Relaxed structures: Cs2O

Films of Cs2O with (11-20) faces were cut to different thicknesses. Each has the bulk's composition, and bare surfaces. The in-plane lattice was held at the bulk's, and all atoms relaxed.

The (11-20) surface of Cs2O (R-3m), 4.1 Å film, relaxed in r2SCAN (our DFT code):
6
Lattice="7.176 -0.0997 0 -2.3494 6.8638 0 0 0 15.0549" pbc="T T F"
Cs 0.68 2.103 6.138
Cs 4.146 4.661 6.138
O -1.175 3.432 7.468
O 0 0 7.587
Cs 5.321 1.229 8.917
Cs -0.495 5.535 8.917

The (11-20) surface of Cs2O (R-3m), 4.1 Å film, relaxed in PBEsol (GPAW):
6
Lattice="7.3075 -0.0156 0 -2.3135 6.7588 0 0 0 15.0549" pbc="T T F"
Cs 0.685 2.107 6.152
Cs 4.309 4.637 6.152
O 0 0 7.54
O -1.157 3.379 7.515
Cs 5.465 1.257 8.903
Cs -0.471 5.486 8.903

The (11-20) surface of Cs2O (R-3m), 6.2 Å film, relaxed in r2SCAN (our DFT code) (doubtful):
9
Lattice="7.176 -0.0997 0 -2.3494 6.8638 0 0 0 17.1098" pbc="T T F"
Cs 0.752 1.789 6.366
Cs 4.075 4.975 6.366
O -1.175 3.432 6.729
O 0 0 8.555
Cs 4.849 1.584 8.555
Cs -0.023 5.18 8.555
O -1.175 3.432 10.381
Cs 0.752 1.789 10.744
Cs 4.075 4.975 10.744

The (11-20) surface of Cs2O (R-3m), 6.2 Å film, relaxed in PBEsol (GPAW):
9
Lattice="7.3075 -0.0156 0 -2.3135 6.7588 0 0 0 17.1098" pbc="T T F"
Cs 0.752 1.753 6.38
Cs 4.242 4.99 6.38
O -1.157 3.379 6.769
O 0 0 8.555
Cs 4.997 1.626 8.555
Cs -0.003 5.117 8.555
O -1.157 3.379 10.341
Cs 0.752 1.753 10.73
Cs 4.242 4.99 10.73

The (11-20) surface of Cs2O (R-3m), 8.2 Å film, relaxed in r2SCAN (our DFT code):
12
Lattice="7.176 -0.0997 0 -2.3494 6.8638 0 0 0 19.1647" pbc="T T F"
Cs 0.715 1.828 6.232
Cs 4.112 4.936 6.232
O -1.175 3.432 7.009
O 0 0 8.168
Cs 4.959 1.552 8.743
Cs -0.132 5.212 8.743
Cs 1.042 1.78 10.422
Cs 3.784 4.984 10.422
O -1.175 3.432 10.997
O 0 0 12.156
Cs 5.286 1.504 12.933
Cs -0.46 5.26 12.933

The (11-20) surface of Cs2O (R-3m), 8.2 Å film, relaxed in PBEsol (GPAW):
12
Lattice="7.3075 -0.0156 0 -2.3135 6.7588 0 0 0 19.1647" pbc="T T F"
Cs 0.679 1.814 6.244
Cs 4.315 4.93 6.244
O -1.157 3.379 7.133
O 0 0 8.146
Cs 5.108 1.57 8.8
Cs -0.114 5.173 8.8
Cs 1.043 1.794 10.365
Cs 3.951 4.949 10.365
O -1.157 3.379 11.019
O 0 0 12.031
Cs 5.471 1.55 12.921
Cs -0.477 5.193 12.921

The (11-20) surface of Cs2O (R-3m), 10.3 Å film, relaxed in r2SCAN (our DFT code):
15
Lattice="7.176 -0.0997 0 -2.3494 6.8638 0 0 0 21.2196" pbc="T T F"
Cs 0.762 1.79 6.285
Cs 4.064 4.974 6.285
O -1.175 3.432 6.762
O 0 0 8.362
Cs 4.892 1.626 8.572
Cs -0.065 5.138 8.572
Cs 0.958 1.648 10.61
O -1.175 3.432 10.61
Cs 3.869 5.116 10.61
Cs 4.892 1.626 12.648
Cs -0.065 5.138 12.648
O 0 0 12.857
O -1.175 3.432 14.458
Cs 0.762 1.79 14.935
Cs 4.064 4.974 14.935

The (11-20) surface of Cs2O (R-3m), 10.3 Å film, relaxed in PBEsol (GPAW):
15
Lattice="7.3075 -0.0156 0 -2.3135 6.7588 0 0 0 21.2196" pbc="T T F"
Cs 0.756 1.757 6.319
Cs 4.238 4.987 6.319
O -1.157 3.379 6.836
O 0 0 8.379
Cs 5.038 1.667 8.604
Cs -0.044 5.076 8.604
Cs 0.963 1.628 10.61
O -1.157 3.379 10.61
Cs 4.031 5.115 10.61
Cs 5.038 1.667 12.616
Cs -0.044 5.076 12.616
O 0 0 12.84
O -1.157 3.379 14.383
Cs 0.756 1.757 14.901
Cs 4.238 4.987 14.901
